Relaxed structures: TaCrSiC3

In TaCrSiC3, every Cr atom was replaced by Ti, V or Nb. Each began in the structure of TaCrSiC3, and the atoms and the lattice relaxed within its symmetry.

TaCrSiC3 (P3m1), spin-polarized, relaxed in SCAN+rVV10 (VASP):
{"group": "P3m1", "cell": {"a": 3.19, "c": 8.078}, "sites": [["C", "1a", 0, 0, 0.9795], ["C", "1b", "1/3", "2/3", 0.3435], ["C", "1c", "2/3", "1/3", 0.6761], ["Cr", "1c", "2/3", "1/3", 0.4229], ["Si", "1a", 0, 0, 0.7379], ["Ta", "1b", "1/3", "2/3", 0.0902]]}

TaTiSiC3 (P3m1), relaxed in r2SCAN (our DFT code):
{"group": "P3m1", "cell": {"a": 3.248, "c": 8.207}, "sites": [["C", "1a", 0, 0, 0.9803], ["C", "1b", "1/3", "2/3", 0.3372], ["C", "1c", "2/3", "1/3", 0.6804], ["Si", "1a", 0, 0, 0.7433], ["Ta", "1b", "1/3", "2/3", 0.0874], ["Ti", "1c", "2/3", "1/3", 0.4214]]}

TaTiSiC3 (P3m1), relaxed in PBEsol (our DFT code):
{"group": "P3m1", "cell": {"a": 3.229, "c": 8.19}, "sites": [["C", "1a", 0, 0, 0.9798], ["C", "1b", "1/3", "2/3", 0.3377], ["C", "1c", "2/3", "1/3", 0.6799], ["Si", "1a", 0, 0, 0.7419], ["Ta", "1b", "1/3", "2/3", 0.0883], ["Ti", "1c", "2/3", "1/3", 0.4223]]}

TaTiSiC3 (P3m1), relaxed in SCAN+rVV10 (VASP):
{"group": "P3m1", "cell": {"a": 3.242, "c": 8.168}, "sites": [["C", "1a", 0, 0, 0.9811], ["C", "1b", "1/3", "2/3", 0.3371], ["C", "1c", "2/3", "1/3", 0.6806], ["Si", "1a", 0, 0, 0.7428], ["Ta", "1b", "1/3", "2/3", 0.0875], ["Ti", "1c", "2/3", "1/3", 0.4209]]}

TaTiSiC3 (P3m1), relaxed in HSE06 (our DFT code):
{"group": "P3m1", "cell": {"a": 3.245, "c": 8.168}, "sites": [["C", "1a", 0, 0, 0.9814], ["C", "1b", "1/3", "2/3", 0.3385], ["C", "1c", "2/3", "1/3", 0.6799], ["Si", "1a", 0, 0, 0.7424], ["Ta", "1b", "1/3", "2/3", 0.0873], ["Ti", "1c", "2/3", "1/3", 0.4205]]}

TaVSiC3 (P3m1), relaxed in r2SCAN (our DFT code):
{"group": "P3m1", "cell": {"a": 3.196, "c": 8.08}, "sites": [["C", "1a", 0, 0, 0.9764], ["C", "1b", "1/3", "2/3", 0.3518], ["C", "1c", "2/3", "1/3", 0.6724], ["Si", "1a", 0, 0, 0.7379], ["Ta", "1b", "1/3", "2/3", 0.0921], ["V", "1c", "2/3", "1/3", 0.4195]]}

TaVSiC3 (P3m1), relaxed in PBEsol (our DFT code):
{"group": "P3m1", "cell": {"a": 3.179, "c": 8.058}, "sites": [["C", "1a", 0, 0, 0.9761], ["C", "1b", "1/3", "2/3", 0.3524], ["C", "1c", "2/3", "1/3", 0.6715], ["Si", "1a", 0, 0, 0.7367], ["Ta", "1b", "1/3", "2/3", 0.093], ["V", "1c", "2/3", "1/3", 0.4203]]}

TaVSiC3 (P3m1), relaxed in SCAN+rVV10 (VASP):
{"group": "P3m1", "cell": {"a": 3.188, "c": 8.055}, "sites": [["C", "1a", 0, 0, 0.977], ["C", "1b", "1/3", "2/3", 0.3511], ["C", "1c", "2/3", "1/3", 0.6727], ["Si", "1a", 0, 0, 0.7379], ["Ta", "1b", "1/3", "2/3", 0.0923], ["V", "1c", "2/3", "1/3", 0.4191]]}

TaVSiC3 (P3m1), relaxed in HSE06 (our DFT code):
{"group": "P3m1", "cell": {"a": 3.187, "c": 8.042}, "sites": [["C", "1a", 0, 0, 0.9764], ["C", "1b", "1/3", "2/3", 0.3536], ["C", "1c", "2/3", "1/3", 0.6715], ["Si", "1a", 0, 0, 0.7369], ["Ta", "1b", "1/3", "2/3", 0.0926], ["V", "1c", "2/3", "1/3", 0.419]]}

TaNbSiC3 (P3m1), relaxed in PBEsol (our DFT code):
{"group": "P3m1", "cell": {"a": 3.242, "c": 8.369}, "sites": [["C", "1a", 0, 0, 0.9781], ["C", "1b", "1/3", "2/3", 0.3288], ["C", "1c", "2/3", "1/3", 0.6852], ["Nb", "1c", "2/3", "1/3", 0.4272], ["Si", "1a", 0, 0, 0.7478], ["Ta", "1b", "1/3", "2/3", 0.0829]]}

TaNbSiC3 (P3m1), relaxed in SCAN+rVV10 (VASP):
{"group": "P3m1", "cell": {"a": 3.249, "c": 8.364}, "sites": [["C", "1a", 0, 0, 0.9787], ["C", "1b", "1/3", "2/3", 0.3278], ["C", "1c", "2/3", "1/3", 0.6863], ["Nb", "1c", "2/3", "1/3", 0.4265], ["Si", "1a", 0, 0, 0.7483], ["Ta", "1b", "1/3", "2/3", 0.0825]]}

TaNbSiC3 (P3m1), relaxed in HISS (our DFT code):
{"group": "P3m1", "cell": {"a": 3.248, "c": 8.309}, "sites": [["C", "1a", 0, 0, 0.9789], ["C", "1b", "1/3", "2/3", 0.3312], ["C", "1c", "2/3", "1/3", 0.6849], ["Nb", "1c", "2/3", "1/3", 0.4238], ["Si", "1a", 0, 0, 0.7479], ["Ta", "1b", "1/3", "2/3", 0.0833]]}

TaNbSiC3 (P3m1), relaxed in HSE06 (our DFT code):
{"group": "P3m1", "cell": {"a": 3.255, "c": 8.346}, "sites": [["C", "1a", 0, 0, 0.9787], ["C", "1b", "1/3", "2/3", 0.3308], ["C", "1c", "2/3", "1/3", 0.6848], ["Nb", "1c", "2/3", "1/3", 0.4247], ["Si", "1a", 0, 0, 0.7477], ["Ta", "1b", "1/3", "2/3", 0.0834]]}

TaNbSiC3 (P3m1), held on the lattice of TaCrSiC3, relaxed in r2SCAN (our DFT code):
{"group": "P3m1", "cell": {"a": 3.198, "c": 8.094}, "sites": [["C", "1a", 0, 0, 0.9765], ["C", "1b", "1/3", "2/3", 0.3298], ["C", "1c", "2/3", "1/3", 0.6882], ["Nb", "1c", "2/3", "1/3", 0.4281], ["Si", "1a", 0, 0, 0.7461], ["Ta", "1b", "1/3", "2/3", 0.0813]]}

TaNbSiC3 (P3m1), held on the lattice of TaCrSiC3, relaxed in PBEsol (our DFT code):
{"group": "P3m1", "cell": {"a": 3.18, "c": 7.917}, "sites": [["C", "1a", 0, 0, 0.9766], ["C", "1b", "1/3", "2/3", 0.3318], ["C", "1c", "2/3", "1/3", 0.6891], ["Nb", "1c", "2/3", "1/3", 0.4285], ["Si", "1a", 0, 0, 0.7433], ["Ta", "1b", "1/3", "2/3", 0.0807]]}

TaNbSiC3 (P3m1), held on the lattice of TaCrSiC3, relaxed in SCAN+rVV10 (VASP):
{"group": "P3m1", "cell": {"a": 3.19, "c": 8.078}, "sites": [["C", "1a", 0, 0, 0.9767], ["C", "1b", "1/3", "2/3", 0.3289], ["C", "1c", "2/3", "1/3", 0.6888], ["Nb", "1c", "2/3", "1/3", 0.4288], ["Si", "1a", 0, 0, 0.7455], ["Ta", "1b", "1/3", "2/3", 0.0812]]}

TaNbSiC3 (P3m1), held on the lattice of TaCrSiC3, relaxed in HSE06 (our DFT code):
{"group": "P3m1", "cell": {"a": 3.199, "c": 8.12}, "sites": [["C", "1a", 0, 0, 0.9768], ["C", "1b", "1/3", "2/3", 0.3315], ["C", "1c", "2/3", "1/3", 0.6865], ["Nb", "1c", "2/3", "1/3", 0.4267], ["Si", "1a", 0, 0, 0.7459], ["Ta", "1b", "1/3", "2/3", 0.0826]]}
